Relaxed structures: In3AlGaN2Sb3

Films of In3AlGaN2Sb3 with (010) faces were cut to different thicknesses. Each has the bulk's composition, and bare surfaces. Indices refer to the conventional cell of the ordered crystal (Cm). The in-plane lattice was held at the bulk's, and all atoms relaxed.

The (010) surface of In3AlGaN2Sb3 (Cm), 4.0 Å film, relaxed in PBE:
20
Lattice="20.3858 0.0021 0 -0.0243 5.854 0 0 0 15.0068" pbc="T T F"
Sb 6.288 2.853 5.257
Sb 1.563 2.633 5.678
Sb 10.493 2.554 5.837
In 4.094 1.55 6.405
Ga 8.13 1.478 6.559
Al 6.109 4.917 6.946
N 4.421 5.523 7.287
N 7.76 5.648 7.297
In 2.45 4.707 7.388
In 9.699 4.73 7.451
In 12.655 1.781 7.619
In 19.904 1.804 7.556
N 14.626 2.597 7.72
N 17.965 2.722 7.71
Al 16.314 1.991 8.061
Ga 18.31 4.406 8.448
In 14.275 4.478 8.602
Sb 0.288 5.48 9.17
Sb 11.743 5.562 9.329
Sb 16.469 5.781 9.75

The (010) surface of In3AlGaN2Sb3 (Cm), 6.0 Å film, relaxed in PBE:
30
Lattice="20.3858 0.0021 0 -0.0243 5.854 0 0 0 17.0136" pbc="T T F"
Sb 2.029 2.964 5.913
Sb 10.032 2.771 5.953
Sb 6.264 3.162 6.203
In 12.713 1.839 6.589
In 19.869 1.88 6.692
N 14.644 2.664 6.694
Al 16.322 2.018 6.84
N 17.963 2.803 6.839
In 4.16 1.372 6.878
Ga 8.075 1.367 7.062
N 7.811 0 8.507
Ga 18.178 3.816 8.507
In 14.367 3.899 8.507
In 9.54 4.247 8.507
In 2.595 4.313 8.507
Al 6.111 4.777 8.507
Sb 20.328 5.51 8.507
Sb 12.106 5.577 8.507
N 4.405 5.716 8.507
Sb 16.411 5.772 8.507
Ga 8.075 1.367 9.951
In 4.16 1.372 10.135
Al 16.322 2.018 10.173
N 17.963 2.803 10.174
In 19.869 1.88 10.322
N 14.644 2.664 10.319
In 12.713 1.839 10.424
Sb 6.264 3.162 10.811
Sb 10.032 2.771 11.06
Sb 2.029 2.964 11.101

The (010) surface of In3AlGaN2Sb3 (Cm), 8.0 Å film, relaxed in PBE:
40
Lattice="20.3858 0.0021 0 -0.0243 5.854 0 0 0 19.0204" pbc="T T F"
Sb 1.939 2.91 5.775
Sb 10.077 2.745 5.86
Sb 6.293 3.093 5.992
In 12.727 1.96 6.728
In 4.137 1.479 6.898
In 19.858 1.965 6.896
N 14.67 2.724 6.965
Ga 8.095 1.454 7.129
Al 16.322 2.03 7.127
N 17.947 2.823 7.214
In 2.563 4.405 8.203
In 9.582 4.396 8.228
Al 6.119 4.797 8.19
N 4.412 5.684 8.323
N 7.781 5.834 8.401
Sb 20.301 5.556 8.527
Sb 12.163 5.654 8.502
In 14.374 3.929 8.732
Sb 16.417 0.014 8.792
Ga 18.185 3.891 8.788
Ga 8.004 0.963 10.233
Sb 6.212 2.94 10.228
In 4.193 1.001 10.288
Sb 10.12 2.628 10.493
Sb 1.983 2.726 10.518
N 17.986 2.908 10.619
N 14.617 2.758 10.697
In 12.768 1.479 10.818
In 19.787 1.47 10.792
Al 16.324 1.871 10.831
N 7.742 5.749 11.806
Ga 18.276 4.382 11.891
Al 6.117 4.956 11.893
In 14.318 4.407 12.122
In 9.653 4.891 12.124
N 4.465 5.65 12.056
In 2.522 4.886 12.292
Sb 16.498 0.167 13.028
Sb 20.258 5.673 13.16
Sb 12.12 5.838 13.245
